Relaxed structures: SrRuO3

In SrRuO3, every Ru atom was replaced by Zr, Sn or Hf. Each began in the structure of SrRuO3, and the atoms and the lattice relaxed within its symmetry.

SrZrO3 (I4/mcm), held on the lattice of SrRuO3, relaxed in PBE (VASP):
{"group": "I4/mcm", "cell": {"a": 5.562, "c": 8.033}, "sites": [["O", "4a", 0, 0, 0.25], ["O", "8h", 0.1822, 0.3178, 0.5], ["Sr", "4b", 0, 0.5, 0.25], ["Zr", "4c", 0, 0, 0]]}
